Relaxed structures: CuV2O6

In CuV2O6, a fraction x of the V atoms was replaced by Nb. Every composition used one cell of 9 atoms with 2 of these sites, and the atoms and the lattice relaxed.

CuNbVO6 (P1), spin-polarized, relaxed in HSE06:
9
Lattice="3.7213 -0.062 0.0137 1.312 4.9868 -0.1912 0.5611 1.2576 6.8426" pbc="T T T"
Cu 3.707 -0.042 0.033
O 3.792 3.721 0.78
O 3.687 1.158 1.551
V 3.714 2.704 2.053
O 1.872 2.921 2.547
O 3.734 3.202 3.981
Nb 1.877 3.462 4.583
O 1.861 5.15 5.135
O 1.855 2.392 6.011

CuNb2O6 (P-1), spin-polarized, not the ground state, relaxed in PBEsol:
{"group": "P-1", "cell": {"a": 3.857, "b": 5.144, "c": 6.426, "alpha": 67.48, "beta": 79.81, "gamma": 71.08}, "sites": [["Cu", "1a", 0, 0, 0], ["Nb", "2i", 0.1698, 0.2761, 0.3629], ["O", "2i", 0.0129, 0.6841, 0.2931], ["O", "2i", 0.2327, 0.1998, 0.1059], ["O", "2i", 0.3153, 0.8195, 0.5735]]}
